Relaxed structures from a DFT study of Fe on Al's site in Al2O3 (R-3c)

They can include metastable forms, forms that only their symmetry keeps from distorting, and reference structures, such as a clean host or a free molecule. Many lattices were held, and may come from another functional.

A supercell with the defect (31 Al, 1 Fe and 48 O atoms, charge +2, net moment 3 μB), relaxed in r2SCAN:
80
Lattice="-4.7539 -8.2341 0 -9.5079 0 0 -4.7539 -2.7447 -8.6536" pbc="T T T"
Al -14.261 -8.234 -8.419
Al -9.54 -8.207 -8.438
Al -7.137 -4.158 -8.438
Al -11.845 -4.102 -8.437
O -13.318 -9.618 -7.581
O -15.93 -8.355 -7.582
O -11.164 -8.36 -7.569
O -8.788 -6.757 -7.576
O -13.533 -6.724 -7.582
O -10.965 -5.479 -7.576
O -6.191 -5.488 -7.569
O -8.768 -4.23 -7.576
O -11.166 -2.617 -7.569
O -8.645 -9.638 -7.525
O -13.53 -4.164 -7.522
O -6.344 -2.665 -7.527
Al -7.145 -6.859 -6.734
Al -11.874 -6.85 -6.733
Al -9.502 -2.759 -6.734
Fe -4.752 -2.744 -6.659
Al -9.507 -5.489 -6.25
Al -16.587 -9.583 -6.246
Al -11.928 -9.572 -6.245
Al -14.267 -5.544 -6.245
O -14.972 -9.719 -5.41
O -10.252 -9.74 -5.397
O -12.621 -8.109 -5.409
O -7.863 -8.136 -5.422
O -15.19 -6.876 -5.409
O -10.429 -6.864 -5.413
O -12.62 -5.592 -5.42
O -7.854 -5.602 -5.414
O -10.238 -4.003 -5.414
O -5.454 -4.009 -5.399
O -12.816 -2.718 -5.399
O -8.037 -2.743 -5.422
Al -14.261 -8.234 -4.55
Al -9.484 -8.198 -4.552
Al -11.864 -4.154 -4.551
Al -7.172 -4.116 -4.551
Al -11.887 -6.872 -4.086
Al -7.119 -6.859 -4.086
Al -9.515 -2.737 -4.086
Al -4.754 -2.744 -3.988
O -10.954 -8.247 -3.264
O -6.397 -5.363 -3.264
O -11.171 -2.858 -3.263
O -6.208 -8.233 -3.241
O -13.533 -6.974 -3.24
O -8.766 -6.973 -3.244
O -11.163 -5.388 -3.244
O -8.593 -4.106 -3.245
O -3.832 -4.127 -3.241
O -6.411 -2.852 -3.239
O -8.781 -1.259 -3.241
O -4.015 -1.255 -3.24
Al -9.507 -5.489 -2.418
Al -4.76 -5.5 -2.41
Al -7.137 -1.361 -2.41
Al -2.362 -1.373 -2.41
Al -14.261 -8.234 -1.919
Al -9.489 -8.238 -1.918
Al -11.896 -4.131 -1.917
Al -7.136 -4.099 -1.918
O -12.612 -8.336 -1.067
O -7.835 -8.347 -1.06
O -10.212 -6.756 -1.09
O -5.491 -6.756 -1.068
O -12.817 -5.509 -1.06
O -8.058 -5.467 -1.089
O -10.25 -4.247 -1.089
O -5.487 -4.228 -1.087
O -7.87 -2.614 -1.061
O -3.103 -2.64 -1.087
O -10.419 -1.377 -1.067
O -5.669 -1.368 -1.087
Al -11.84 -6.864 -0.284
Al -7.15 -6.823 -0.284
Al -9.531 -2.782 -0.284
Al -4.753 -2.745 -0.242

A supercell with the defect (63 Al, 1 Fe and 96 O atoms, charge +2, net moment 3 μB), relaxed in r2SCAN:
160
Lattice="9.5079 -5.4894 -4.3268 0 10.9788 -4.3268 9.5079 5.4894 4.3268" pbc="T T T"
O 10.24 4.074 -7.523
O 7.916 5.564 -7.523
O 10.368 6.831 -7.523
Fe 9.508 5.49 -6.657
Al 9.504 2.689 -6.247
Al 7.085 6.893 -6.247
Al 11.935 6.886 -6.247
O 11.151 0.115 -5.411
O 8.584 1.365 -5.407
O 6.411 2.641 -5.413
O 11.146 2.645 -5.418
O 8.808 4.225 -5.399
O 13.523 4.232 -5.413
O 6.226 5.493 -5.418
O 10.953 5.515 -5.399
O 8.763 6.728 -5.399
O 4.033 6.754 -5.411
O 13.542 6.751 -5.407
O 11.152 8.33 -5.418
O 6.399 8.352 -5.407
O 8.59 9.595 -5.413
O 13.341 9.599 -5.411
Al 9.507 -0.001 -4.562
Al 4.754 8.235 -4.562
Al 14.263 8.233 -4.562
Al 7.089 4.119 -4.541
Al 11.905 4.079 -4.541
Al 9.531 8.27 -4.541
Al 9.475 -2.717 -4.114
Al 7.129 1.369 -4.087
Al 11.885 1.357 -4.081
Al 4.741 5.497 -4.081
Al 14.266 5.49 -4.087
Al 2.417 9.621 -4.114
Al 7.129 9.609 -4.087
Al 11.899 9.614 -4.081
Al 16.632 9.564 -4.114
Al 9.508 5.489 -3.985
O 12.584 -2.869 -3.254
O 5.485 1.264 -3.25
O 7.869 2.868 -3.264
O 15.179 4.119 -3.25
O 12.598 5.38 -3.264
O 0.731 7.005 -3.254
O 8.058 8.22 -3.264
O 7.86 11.086 -3.25
O 15.209 12.333 -3.254
O 7.853 -2.876 -3.24
O 10.231 -1.275 -3.246
O 8.054 -0.003 -3.248
O 12.806 -0.005 -3.243
O 10.236 1.255 -3.245
O 14.99 1.258 -3.237
O 12.607 2.849 -3.244
O 3.102 2.857 -3.237
O 5.672 4.125 -3.244
O 10.429 4.109 -3.243
O 3.101 5.381 -3.243
O 7.852 5.382 -3.243
O 5.477 6.976 -3.245
O 10.243 6.977 -3.243
O 14.992 6.976 -3.248
O 3.289 8.245 -3.246
O 12.811 8.237 -3.245
O 17.58 8.239 -3.24
O 5.479 9.495 -3.248
O 10.245 9.494 -3.243
O 15.005 9.498 -3.246
O 3.091 11.106 -3.24
O 12.618 11.092 -3.243
O 10.431 12.353 -3.237
Al 7.13 -1.362 -2.404
Al 11.88 -1.363 -2.404
Al 4.757 2.747 -2.408
Al 9.507 2.732 -2.393
Al 14.259 2.746 -2.408
Al 2.387 6.862 -2.404
Al 7.121 6.869 -2.393
Al 11.896 6.867 -2.393
Al 16.63 6.856 -2.404
Al 4.764 10.974 -2.404
Al 9.508 10.975 -2.408
Al 14.257 10.97 -2.404
Al 4.766 -0.001 -1.935
Al 9.507 -0.002 -1.92
Al 14.261 -0.001 -1.918
Al 2.377 4.118 -1.918
Al 7.131 4.12 -1.904
Al 11.883 4.115 -1.904
Al 16.634 4.128 -1.935
Al 4.753 8.236 -1.92
Al 9.511 8.233 -1.904
Al 14.264 8.234 -1.92
Al 7.124 12.341 -1.935
Al 11.886 12.351 -1.918
O 3.834 -1.366 -1.082
O 1.645 -0.1 -1.06
O 6.408 -0.113 -1.086
O 11.156 -0.119 -1.08
O 15.929 -0.112 -1.06
O 4.045 1.483 -1.089
O 8.78 1.483 -1.085
O 13.538 1.483 -1.074
O 18.28 1.474 -1.06
O 1.447 2.729 -1.06
O 6.215 2.747 -1.083
O 10.964 2.742 -1.077
O 15.709 2.762 -1.089
O 4.023 4.002 -1.074
O 8.782 4.007 -1.081
O 13.53 4.009 -1.083
O 18.282 4.004 -1.082
O 6.401 5.603 -1.077
O 11.155 5.602 -1.081
O 15.91 5.606 -1.086
O 3.827 6.866 -1.08
O 8.587 6.859 -1.081
O 13.342 6.862 -1.085
O 6.402 8.124 -1.085
O 11.16 8.124 -1.077
O 8.779 9.713 -1.083
O 13.541 9.721 -1.08
O 6.206 10.976 -1.086
O 10.963 10.983 -1.074
O 8.769 12.223 -1.089
O 6.408 13.831 -1.082
O 11.148 13.851 -1.06
O 8.599 15.094 -1.06
Al 2.424 1.374 -0.285
Al 16.614 1.412 -0.285
Al 9.486 13.682 -0.285
Al 7.133 1.371 -0.246
Al 11.884 1.369 -0.238
Al 4.752 5.492 -0.238
Al 9.508 5.489 -0.236
Al 14.263 5.492 -0.246
Al 7.129 9.606 -0.246
Al 11.888 9.607 -0.238
Al 9.51 2.743 0.244
Al 14.253 2.75 0.238
Al 4.763 2.75 0.238
Al 7.129 6.86 0.244
Al 11.885 6.864 0.245
Al 9.508 10.968 0.238
O 5.671 1.373 1.079
O 7.862 2.632 1.085
O 12.615 2.632 1.091
O 5.48 4.227 1.091
O 10.236 4.229 1.091
O 14.992 4.224 1.079
O 8.053 5.489 1.091
O 12.806 5.493 1.085
O 10.235 6.75 1.091
O 7.856 8.344 1.085
O 10.429 9.609 1.091
O 7.862 10.871 1.079
Al 7.131 4.113 1.909
Al 11.889 4.12 1.909
Al 9.504 8.236 1.909
Al 9.508 5.489 2.403

A supercell with the defect (31 Al, 1 Fe and 48 O atoms, charge +2, net moment 3 μB), relaxed in HSE06:
80
Lattice="-4.7509 -8.2288 0 -9.5018 0 0 -4.7509 -2.7429 -8.6486" pbc="T T T"
Al -14.252 -8.229 -8.41
Al -9.535 -8.202 -8.429
Al -7.132 -4.156 -8.429
Al -11.838 -4.099 -8.429
O -13.31 -9.613 -7.574
O -11.158 -8.355 -7.562
O -15.922 -8.35 -7.576
O -8.783 -6.753 -7.568
O -13.524 -6.719 -7.576
O -10.959 -5.475 -7.569
O -6.187 -5.485 -7.563
O -8.762 -4.228 -7.568
O -11.159 -2.614 -7.563
O -8.642 -9.634 -7.511
O -13.522 -4.158 -7.508
O -6.337 -2.664 -7.512
Al -7.141 -6.853 -6.729
Al -11.866 -6.846 -6.728
Al -9.497 -2.758 -6.728
Fe -4.75 -2.743 -6.652
Al -16.575 -9.573 -6.241
Al -11.926 -9.567 -6.24
Al -14.256 -5.545 -6.24
Al -9.502 -5.486 -6.244
O -14.964 -9.713 -5.404
O -10.244 -9.74 -5.395
O -12.614 -8.105 -5.404
O -7.857 -8.128 -5.414
O -15.18 -6.871 -5.404
O -10.422 -6.861 -5.408
O -12.611 -5.591 -5.412
O -7.849 -5.597 -5.408
O -10.233 -4.001 -5.409
O -5.446 -4.002 -5.396
O -12.815 -2.714 -5.396
O -8.036 -2.741 -5.414
Al -14.252 -8.229 -4.545
Al -9.476 -8.19 -4.546
Al -11.856 -4.156 -4.545
Al -7.173 -4.112 -4.545
Al -11.88 -6.869 -4.081
Al -7.114 -6.854 -4.081
Al -9.511 -2.734 -4.08
Al -4.751 -2.742 -3.971
O -10.945 -8.243 -3.262
O -6.393 -5.356 -3.262
O -11.167 -2.857 -3.261
O -6.204 -8.227 -3.236
O -13.524 -6.97 -3.235
O -8.759 -6.968 -3.239
O -11.157 -5.386 -3.239
O -8.589 -4.102 -3.239
O -3.83 -4.126 -3.235
O -6.409 -2.85 -3.234
O -8.777 -1.258 -3.236
O -4.012 -1.253 -3.235
Al -9.501 -5.486 -2.415
Al -4.759 -5.499 -2.406
Al -7.133 -1.358 -2.406
Al -2.359 -1.373 -2.406
Al -14.253 -8.229 -1.914
Al -9.482 -8.233 -1.912
Al -11.891 -4.129 -1.912
Al -7.132 -4.095 -1.912
O -12.603 -8.332 -1.065
O -7.829 -8.342 -1.055
O -10.205 -6.752 -1.086
O -5.488 -6.75 -1.066
O -12.81 -5.507 -1.055
O -8.054 -5.463 -1.086
O -10.245 -4.246 -1.086
O -5.484 -4.225 -1.084
O -7.866 -2.611 -1.056
O -3.102 -2.639 -1.084
O -10.414 -1.377 -1.065
O -5.666 -1.368 -1.084
Al -11.832 -6.861 -0.284
Al -7.145 -6.817 -0.284
Al -9.528 -2.781 -0.285
Al -4.751 -2.743 -0.239

A supercell with the defect (31 Al, 1 Fe and 48 O atoms, charge +2, net moment 3 μB), relaxed in PBEsol:
80
Lattice="-4.7727 -8.2666 0 -9.5455 0 0 -4.7727 -2.7555 -8.6721" pbc="T T T"
Al -14.318 -8.266 -8.43
Al -9.577 -8.242 -8.449
Al -7.164 -4.172 -8.449
Al -11.896 -4.119 -8.448
O -13.368 -9.657 -7.594
O -15.996 -8.391 -7.596
O -11.209 -8.394 -7.582
O -8.824 -6.782 -7.589
O -13.589 -6.747 -7.596
O -11.008 -5.501 -7.589
O -6.215 -5.509 -7.583
O -8.804 -4.249 -7.589
O -11.213 -2.626 -7.583
O -8.684 -9.686 -7.538
O -13.59 -4.172 -7.534
O -6.358 -2.673 -7.54
Al -11.924 -6.877 -6.747
Al -7.173 -6.887 -6.748
Al -9.538 -2.769 -6.748
Fe -4.771 -2.755 -6.665
Al -16.656 -9.627 -6.253
Al -11.969 -9.611 -6.251
Al -14.327 -5.559 -6.251
Al -9.546 -5.511 -6.257
O -15.029 -9.76 -5.419
O -10.29 -9.781 -5.407
O -7.896 -8.168 -5.433
O -12.671 -8.138 -5.419
O -15.253 -6.904 -5.419
O -10.474 -6.891 -5.421
O -12.67 -5.614 -5.431
O -7.885 -5.627 -5.422
O -10.277 -4.017 -5.422
O -5.477 -4.02 -5.409
O -8.069 -2.755 -5.434
O -12.87 -2.731 -5.411
Al -14.318 -8.267 -4.562
Al -9.524 -8.234 -4.563
Al -11.914 -4.167 -4.562
Al -7.197 -4.132 -4.562
Al -11.934 -6.899 -4.088
Al -7.149 -6.886 -4.088
Al -9.553 -2.748 -4.087
Al -4.774 -2.755 -3.998
O -10.997 -8.28 -3.267
O -6.424 -5.382 -3.267
O -11.216 -2.871 -3.266
O -6.231 -8.267 -3.245
O -13.588 -7.003 -3.244
O -8.802 -7.003 -3.248
O -11.209 -5.407 -3.248
O -8.625 -4.122 -3.249
O -3.846 -4.144 -3.246
O -6.438 -2.866 -3.243
O -8.817 -1.262 -3.245
O -4.032 -1.258 -3.245
Al -9.545 -5.511 -2.424
Al -4.779 -5.521 -2.416
Al -7.164 -1.368 -2.415
Al -2.373 -1.379 -2.415
Al -14.318 -8.267 -1.918
Al -9.528 -8.271 -1.916
Al -11.944 -4.147 -1.916
Al -7.165 -4.116 -1.916
O -12.663 -8.37 -1.065
O -7.865 -8.383 -1.059
O -10.251 -6.781 -1.088
O -5.513 -6.783 -1.066
O -12.871 -5.531 -1.059
O -8.093 -5.488 -1.088
O -10.291 -4.267 -1.088
O -5.507 -4.247 -1.087
O -7.901 -2.622 -1.06
O -3.115 -2.649 -1.087
O -10.461 -1.382 -1.065
O -5.695 -1.374 -1.086
Al -11.887 -6.89 -0.284
Al -7.179 -6.85 -0.283
Al -9.569 -2.793 -0.283
Al -4.773 -2.756 -0.244
